SrMnSeO6 (P312)

This crystal was modelled from SrMnTeO6 (P312) by replacing Te by S, then replacing S by Se.

PBEsol: plane-wave DFT (VASP), gave the structure
G0W0@HSE06: many-body GW (VASP), at the PBEsol geometry
MACE-MPA-0+D3(BJ): machine-learned potential, relaxed for itself

Computing times, on virtual CPUs of a shared AMD EPYC server
Method | k-points | One run
PBEsol (VASP) | 6×6×5 | not given
r2SCAN (our DFT code) | 6×6×5 | 53 s on 1 CPU
TM (VASP) | 6×6×5 | not given
ωB97X (VASP) | 3×3×3 | not given
HSE06 (our DFT code) | 3×3×3 | 78 s on 1 CPU
G0W0@HSE06 (VASP) | 3×3×2 | not given
evGW0@r2SCAN (VASP) | 3×3×2 | not given
MACE-MPA-0+D3(BJ) | n/a | under 1 s on 1 CPU
PBEsol+DMFT (w2dynamics) | 10×10×8 | not given
One run is the wall time to compute the 9-atom cell from scratch, at fixed geometry with those k-points, plus any analysis of its bands, orbitals and charges, which differs between methods. DMFT's k-points and times are for primitive cells, which can have fewer atoms, and one run covers its bands and all the iterations of its loop.

The G0W0@HSE06 gap is rough, as its basis and k-mesh aren't fully converged. The formation energy's elemental references include antiferromagnetic fcc Mn. Bulk SrMnSeO6 was computed with parallel spins. At its relaxed geometry under PBEsol, one antiparallel start ends within 15 meV per magnetic atom, so the true order is left open.

{"space_group": "P312 (No. 149)", "abc_angstrom": [4.913, 4.913, 5.386], "angles": [90, 90, 120], "sites": [["O", "6l", 0.6248, 0.0103, 0.3077], ["Mn", "1d", 0.3333, 0.6667, 0.5], ["Sr", "1a", 0, 0, 0], ["Se", "1f", 0.6667, 0.3333, 0.5]]}

Band gap (eV): PBEsol gives 0.62, G0W0@HSE06 gives 3.95
Formation energy (eV/atom): PBEsol gives −1.750
Spin moment per atom (μB): PBEsol gives 0.33
Volume per atom (Å³): PBEsol gives 12.51, MACE-MPA-0+D3(BJ) gives 12.83

In PBEsol the valence edge is mainly O p and Mn d; the conduction edge is mainly Mn d and O p. The self-consistent evGW0@r2SCAN in the program VASP gives a band gap of 3.49 eV. ωB97X typically makes a semiconductor's gap 4.2 eV too wide. The hybrid ωB97X in the program VASP disagrees on the band gap, giving 8.40 eV. Dynamical mean-field theory (PBEsol+DMFT in w2dynamics; U = 6.8 eV and J = 0.76 eV on Mn d; a static U of 8 eV on O p and 3 eV on Se p) describes the paramagnet at 600 K. Such results depend on U and J, and a gap is typically 0.6 eV off. The paramagnet is an insulator, whose states are 57% Mn d just below the gap and 73% just above. It has a gap of about 2.4 eV and unscreened d moments of up to 2.9 μB.

At 0 K, PBEsol finds no imaginary vibration at the zone centre.